Relaxed structures: CaZrSi2

The outermost plane of Ca on both faces of a (010) film of CaZrSi2 was replaced by Mg, Ba or La. The film has 16 atoms in its cell. They relaxed, at the in-plane lattice that an earlier step gave it.

A (010) film of CaZrSi2, about 8 Å thick (on the ordered crystal's own axes), relaxed in PBE:
16
Lattice="3.7565 0 0 0 10.4452 0 0 0 19.1421" pbc="T T F"
Ca 0 3.797 6.15
Si 1.878 9.718 6.432
Si 0 0.745 6.598
Zr 1.878 6.781 6.737
Si 1.878 4.415 8.378
Si 0 6.03 8.546
Zr 1.878 1.389 8.601
Ca 0 8.905 8.604
Ca 0 3.682 10.538
Zr 1.878 6.612 10.541
Si 0 0.808 10.596
Si 1.878 9.637 10.764
Zr 1.878 1.559 12.405
Si 0 5.968 12.544
Si 1.878 4.495 12.71
Ca 0 9.02 12.992

A (010) film of CaZrSi2, about 8 Å thick (on the ordered crystal's own axes), with Mg for the outermost Ca, relaxed in PBE:
16
Lattice="3.7565 0 0 0 10.4452 0 0 0 19.8411" pbc="T T F"
Si 1.878 9.896 6.677
Si 0 0.879 6.908
Mg 0 3.774 6.851
Zr 1.878 6.493 7.093
Ca 0 8.894 8.769
Si 1.878 4.375 8.892
Zr 1.878 1.447 8.971
Si 0 6.023 8.953
Si 0 0.801 10.888
Zr 1.878 6.67 10.871
Si 1.878 9.598 10.949
Ca 0 3.672 11.073
Zr 1.878 1.27 12.748
Si 0 6.102 12.933
Mg 0 8.996 12.99
Si 1.878 4.673 13.164

A (010) film of CaZrSi2, about 8 Å thick (on the ordered crystal's own axes), with Ba for the outermost Ca, relaxed in PBE:
16
Lattice="3.7565 0 0 0 10.4452 0 0 0 19.8411" pbc="T T F"
Ba 0 3.802 6.087
Si 1.878 9.697 6.837
Si 0 0.712 7.021
Zr 1.878 6.866 7.09
Si 1.878 4.41 8.647
Si 0 6.02 8.865
Zr 1.878 1.378 8.974
Ca 0 8.896 9.03
Ca 0 3.673 10.811
Zr 1.878 6.6 10.867
Si 0 0.797 10.977
Si 1.878 9.633 11.194
Zr 1.878 1.644 12.751
Si 0 5.934 12.82
Si 1.878 4.474 13.004
Ba 0 9.024 13.754

A (010) film of CaZrSi2, about 8 Å thick (on the ordered crystal's own axes), with La for the outermost Ca, relaxed in PBE:
16
Lattice="3.7565 0 0 0 10.4452 0 0 0 19.8411" pbc="T T F"
La 0 3.844 6.51
Si 1.878 9.715 6.796
Si 0 0.755 6.943
Zr 1.878 6.779 7.096
Si 1.878 4.384 8.757
Zr 1.878 1.392 8.935
Si 0 6.012 8.912
Ca 0 8.9 8.958
Si 0 0.79 10.929
Ca 0 3.678 10.884
Zr 1.878 6.615 10.906
Si 1.878 9.606 11.084
Zr 1.878 1.556 12.745
Si 0 5.978 12.898
Si 1.878 4.492 13.046
La 0 9.066 13.332
